Relaxed structures: InGa3Al2N6

A uniaxial stress strained InGa3Al2N6 along [010]. Positive strain is tensile. Indices refer to the conventional cell of the ordered crystal (Pm). On the tetragonal axes of the simpler crystal in which Al and In aren't told apart, [010] is of the type <100>. The atoms and the rest of the lattice relaxed, so that the only stress is the imposed one.

InGa3Al2N6 (Pm), -1% uniaxial strain along [010], relaxed in r2SCAN (VASP):
{"group": "Pm", "cell": {"a": 5.586, "b": 3.175, "c": 7.895, "beta": 90.22}, "sites": [["Al", "1b", 0.5042, 0.5, 0.9999], ["Al", "1b", 0.8298, 0.5, 0.3325], ["Ga", "1a", 0.3397, 0, 0.3207], ["Ga", "1a", 0.6679, 0, 0.6689], ["Ga", "1a", 0.9942, 0, 0.0104], ["In", "1b", 0.1696, 0.5, 0.6634], ["N", "1a", 0.3419, 0, 0.0724], ["N", "1a", 0.6739, 0, 0.416], ["N", "1a", 0.9787, 0, 0.7676], ["N", "1b", 0.1604, 0.5, 0.3928], ["N", "1b", 0.5198, 0.5, 0.7613], ["N", "1b", 0.8198, 0.5, 0.0941]]}

InGa3Al2N6 (Pm), -1% uniaxial strain along [010], relaxed in PBEsol (VASP):
{"group": "Pm", "cell": {"a": 5.582, "b": 3.173, "c": 7.886, "beta": 90.26}, "sites": [["Al", "1b", 0.5039, 0.5, 0.9997], ["Al", "1b", 0.8299, 0.5, 0.3327], ["Ga", "1a", 0.3397, 0, 0.3213], ["Ga", "1a", 0.6679, 0, 0.6685], ["Ga", "1a", 0.9944, 0, 0.0104], ["In", "1b", 0.1694, 0.5, 0.6635], ["N", "1a", 0.3408, 0, 0.073], ["N", "1a", 0.6731, 0, 0.4163], ["N", "1a", 0.9785, 0, 0.7676], ["N", "1b", 0.1615, 0.5, 0.3932], ["N", "1b", 0.52, 0.5, 0.7604], ["N", "1b", 0.8209, 0.5, 0.0934]]}

InGa3Al2N6 (Pm), +1% uniaxial strain along [010], relaxed in r2SCAN (VASP):
{"group": "Pm", "cell": {"a": 5.545, "b": 3.239, "c": 7.874, "beta": 90.53}, "sites": [["Al", "1b", 0.5036, 0.5, 0], ["Al", "1b", 0.8293, 0.5, 0.667], ["Ga", "1a", 0.339, 0, 0.679], ["Ga", "1a", 0.667, 0, 0.3307], ["Ga", "1a", 0.9931, 0, 0.9891], ["In", "1b", 0.1682, 0.5, 0.3358], ["N", "1a", 0.3428, 0, 0.9282], ["N", "1a", 0.6746, 0, 0.5845], ["N", "1a", 0.9796, 0, 0.2328], ["N", "1b", 0.1615, 0.5, 0.6074], ["N", "1b", 0.521, 0.5, 0.2394], ["N", "1b", 0.8201, 0.5, 0.9061]]}

InGa3Al2N6 (Pm), +1% uniaxial strain along [010], relaxed in PBEsol (VASP):
{"group": "Pm", "cell": {"a": 5.54, "b": 3.237, "c": 7.864, "beta": 90.5}, "sites": [["Al", "1b", 0.5033, 0.5, 0.0001], ["Al", "1b", 0.8294, 0.5, 0.6668], ["Ga", "1a", 0.3393, 0, 0.6784], ["Ga", "1a", 0.6666, 0, 0.3311], ["Ga", "1a", 0.9935, 0, 0.9891], ["In", "1b", 0.1677, 0.5, 0.3356], ["N", "1a", 0.3419, 0, 0.9276], ["N", "1a", 0.6741, 0, 0.5841], ["N", "1a", 0.9791, 0, 0.2327], ["N", "1b", 0.1628, 0.5, 0.6071], ["N", "1b", 0.5209, 0.5, 0.2404], ["N", "1b", 0.8214, 0.5, 0.9068]]}

InGa3Al2N6 (Pm), +2% uniaxial strain along [010], relaxed in r2SCAN (VASP):
{"group": "Pm", "cell": {"a": 5.523, "b": 3.271, "c": 7.863, "beta": 90.93}, "sites": [["Al", "1b", 0.5036, 0.5, 0.9999], ["Al", "1b", 0.829, 0.5, 0.6668], ["Ga", "1a", 0.3387, 0, 0.6788], ["Ga", "1a", 0.6662, 0, 0.3306], ["Ga", "1a", 0.9931, 0, 0.9889], ["In", "1b", 0.1672, 0.5, 0.3353], ["N", "1a", 0.3436, 0, 0.9285], ["N", "1a", 0.6749, 0, 0.5847], ["N", "1a", 0.9798, 0, 0.233], ["N", "1b", 0.162, 0.5, 0.6075], ["N", "1b", 0.5214, 0.5, 0.2397], ["N", "1b", 0.8205, 0.5, 0.9062]]}

InGa3Al2N6 (Pm), +2% uniaxial strain along [010], relaxed in PBEsol (VASP):
{"group": "Pm", "cell": {"a": 5.518, "b": 3.269, "c": 7.853, "beta": 90.9}, "sites": [["Al", "1b", 0.5031, 0.5, 0.0001], ["Al", "1b", 0.8292, 0.5, 0.6666], ["Ga", "1a", 0.3391, 0, 0.6782], ["Ga", "1a", 0.6659, 0, 0.3309], ["Ga", "1a", 0.9931, 0, 0.9888], ["In", "1b", 0.1668, 0.5, 0.3352], ["N", "1a", 0.3425, 0, 0.928], ["N", "1a", 0.6745, 0, 0.5844], ["N", "1a", 0.9794, 0, 0.2329], ["N", "1b", 0.1634, 0.5, 0.6072], ["N", "1b", 0.5214, 0.5, 0.2408], ["N", "1b", 0.8215, 0.5, 0.9069]]}

InGa3Al2N6 (Pm), +2% uniaxial strain along [010], other dimensions held, relaxed in r2SCAN (VASP):
{"group": "Pm", "cell": {"a": 5.565, "b": 3.271, "c": 7.886, "beta": 90.18}, "sites": [["Al", "1b", 0.5035, 0.5, 0.9999], ["Al", "1b", 0.8298, 0.5, 0.667], ["Ga", "1a", 0.339, 0, 0.6786], ["Ga", "1a", 0.6658, 0, 0.3306], ["Ga", "1a", 0.993, 0, 0.9891], ["In", "1b", 0.1664, 0.5, 0.335], ["N", "1a", 0.3434, 0, 0.9282], ["N", "1a", 0.6757, 0, 0.5848], ["N", "1a", 0.9795, 0, 0.2332], ["N", "1b", 0.1624, 0.5, 0.6073], ["N", "1b", 0.5208, 0.5, 0.2397], ["N", "1b", 0.8209, 0.5, 0.9065]]}

InGa3Al2N6 (Pm), +2% uniaxial strain along [010], other dimensions held, relaxed in PBEsol (VASP):
{"group": "Pm", "cell": {"a": 5.561, "b": 3.269, "c": 7.875, "beta": 90.11}, "sites": [["Al", "1b", 0.503, 0.5, 0], ["Al", "1b", 0.8298, 0.5, 0.6668], ["Ga", "1a", 0.3391, 0, 0.678], ["Ga", "1a", 0.6656, 0, 0.331], ["Ga", "1a", 0.9931, 0, 0.9891], ["In", "1b", 0.1662, 0.5, 0.3348], ["N", "1a", 0.3423, 0, 0.9277], ["N", "1a", 0.675, 0, 0.5845], ["N", "1a", 0.9793, 0, 0.2332], ["N", "1b", 0.1636, 0.5, 0.607], ["N", "1b", 0.521, 0.5, 0.2407], ["N", "1b", 0.8219, 0.5, 0.9072]]}
